Relaxed structures: Hf2TiNi2

In Hf2TiNi2, one Ni atom in 14 was replaced by Al or Pd. All runs used one cell of 35 atoms, in which the atoms and the lattice relaxed.

Hf2TiNi2 (C2/m), relaxed in r2SCAN:
{"group": "C2/m", "cell": {"a": 6.646, "b": 8.573, "c": 3.323, "beta": 119.97}, "sites": [["Hf", "4g", 0, 0.2964, 0], ["Ni", "4i", 0.209, 0.5, 0.7089], ["Ti", "2c", 0, 0, 0.5]]}

Hf2TiNi2 (C2/m), relaxed in PBEsol:
{"group": "C2/m", "cell": {"a": 6.651, "b": 8.423, "c": 3.294, "beta": 119.67}, "sites": [["Hf", "4g", 0, 0.295, 0], ["Ni", "4i", 0.2076, 0.5, 0.7077], ["Ti", "2c", 0, 0, 0.5]]}

Al substituting for Ni in Hf2TiNi2 (C2/m), 1 in 14, relaxed in r2SCAN:
35
Lattice="0 0 8.6089 -6.77 5.7205 0 -8.4413 -2.8357 4.3044" pbc="T T T"
Hf -5.098 2.88 1.714
Hf -6.678 0.067 2.549
Hf -3.376 0.038 2.573
Al -8.486 -1.272 4.304
Ni -5.075 -1.151 4.304
Ni -8.585 1.141 4.304
Ni -11.644 1.185 4.304
Ni -5.018 1.25 4.304
Ni -1.779 1.425 4.304
Ti -13.299 2.73 4.304
Ti -6.872 2.764 4.304
Ti -10.086 2.993 4.304
Ni -8.376 4.665 4.304
Hf -3.376 0.038 6.036
Hf -6.678 0.067 6.06
Hf -10.162 0.043 6.178
Hf -8.445 -2.814 6.817
Hf -11.854 2.839 6.831
Hf -8.467 2.891 6.869
Hf -5.098 2.88 6.895
Ni -6.572 -1.71 8.609
Ti -8.221 -0.163 8.609
Ti -1.942 -0.213 8.609
Ti -5.044 0.117 8.609
Ti -11.999 0.216 8.609
Ni -10.007 1.456 8.609
Ni -13.731 1.693 8.609
Ni -6.83 1.744 8.609
Ni -3.278 1.679 8.609
Ni -10.312 3.888 8.609
Ni -6.774 4.185 8.609
Hf -8.467 2.891 10.349
Hf -8.445 -2.814 10.401
Hf -11.854 2.839 10.387
Hf -10.162 0.043 11.039

Al substituting for Ni in Hf2TiNi2 (C2/m), 1 in 14, relaxed in PBEsol:
35
Lattice="0 0 8.4888 -6.6856 5.7455 0 -8.3328 -2.8443 4.2444" pbc="T T T"
Hf -5.019 2.885 1.702
Hf -3.338 0.018 2.517
Hf -6.605 0.089 2.491
Al -8.381 -1.248 4.244
Ni -5.055 -1.139 4.244
Ni -11.489 1.184 4.244
Ni -8.505 1.161 4.244
Ni -4.904 1.25 4.244
Ni -1.796 1.359 4.244
Ti -13.15 2.734 4.244
Ti -6.758 2.735 4.244
Ti -9.987 3.035 4.244
Ni -8.241 4.652 4.244
Hf -3.338 0.018 5.972
Hf -6.605 0.089 5.997
Hf -10.03 0.053 6.11
Hf -8.333 -2.82 6.713
Hf -11.708 2.851 6.721
Hf -8.36 2.923 6.745
Hf -5.019 2.885 6.787
Ni -6.473 -1.705 8.489
Ti -8.157 -0.198 8.489
Ti -1.887 -0.24 8.489
Ti -4.981 0.162 8.489
Ti -11.817 0.259 8.489
Ni -9.848 1.537 8.489
Ni -13.566 1.718 8.489
Ni -6.782 1.735 8.489
Ni -3.188 1.682 8.489
Ni -10.206 3.94 8.489
Ni -6.679 4.145 8.489
Hf -8.36 2.923 10.232
Hf -8.333 -2.82 10.265
Hf -11.708 2.851 10.257
Hf -10.03 0.053 10.868

Pd substituting for Ni in Hf2TiNi2 (C2/m), 1 in 14, relaxed in r2SCAN (doubtful: this method may have relaxed the cell to another structure than the given one):
35
Lattice="0 0 8.5643 -6.9037 5.5881 0 -8.6468 -2.8142 4.2821" pbc="T T T"
Hf -5.226 2.827 1.744
Hf -3.512 0.069 2.549
Hf -6.889 5.556 2.531
Hf -6.865 0.026 2.56
Pd -8.662 -1.447 4.282
Ni -5.13 -1.058 4.282
Ni -11.938 1.104 4.282
Ni -8.709 1.069 4.282
Ni -5.273 1.383 4.282
Ti -13.532 2.717 4.282
Ti -10.322 2.824 4.282
Ti -7.185 2.821 4.282
Ni -5.27 4.225 4.282
Ni -8.712 4.588 4.282
Hf -6.865 0.026 6.004
Hf -3.512 0.069 6.015
Hf -6.889 5.556 6.034
Hf -10.335 -0.027 6.1
Hf -12.07 2.715 6.819
Hf -5.226 2.827 6.82
Hf -8.66 2.806 6.856
Ni -6.788 -1.797 8.564
Ni -10.315 -1.427 8.564
Ti -8.357 -0.1 8.564
Ti -2.014 -0.135 8.564
Ti -12.112 0.02 8.564
Ti -5.229 0.04 8.564
Ni -10.245 1.388 8.564
Ni -3.468 1.621 8.564
Ni -6.921 1.757 8.564
Ni -10.513 3.805 8.564
Ni -6.901 4.198 8.564
Hf -12.07 2.715 10.309
Hf -8.66 2.806 10.273
Hf -10.335 -0.027 11.029

Pd substituting for Ni in Hf2TiNi2 (C2/m), 1 in 14, relaxed in PBEsol:
35
Lattice="0 0 8.4367 -6.6036 5.8171 0 -8.2471 -2.9 4.2184" pbc="T T T"
Hf -4.933 2.899 1.71
Hf -3.312 -0.022 2.497
Hf -6.569 0.096 2.465
Pd -8.248 -1.256 4.218
Ni -5.048 -1.181 4.218
Ni -11.421 1.197 4.218
Ni -4.867 1.222 4.218
Ni -1.742 1.222 4.218
Ni -8.36 1.26 4.218
Ti -13.103 2.772 4.218
Ti -6.598 2.82 4.218
Ti -9.917 3.044 4.218
Ni -8.165 4.626 4.218
Hf -3.312 -0.022 5.939
Hf -9.923 0.034 6.01
Hf -6.569 0.096 5.972
Hf -8.241 -2.892 6.711
Hf -11.564 2.882 6.71
Hf -8.26 2.932 6.698
Hf -4.933 2.899 6.727
Ni -6.496 -1.688 8.437
Ti -1.747 -0.155 8.437
Ti -8.228 -0.121 8.437
Ti -11.576 0.13 8.437
Ti -4.931 0.122 8.437
Ni -13.3 1.725 8.437
Ni -9.803 1.683 8.437
Ni -6.693 1.708 8.437
Ni -3.192 1.704 8.437
Ni -10.018 4.082 8.437
Ni -6.601 4.11 8.437
Hf -8.241 -2.892 10.163
Hf -11.564 2.882 10.164
Hf -8.26 2.932 10.176
Hf -9.923 0.034 10.864
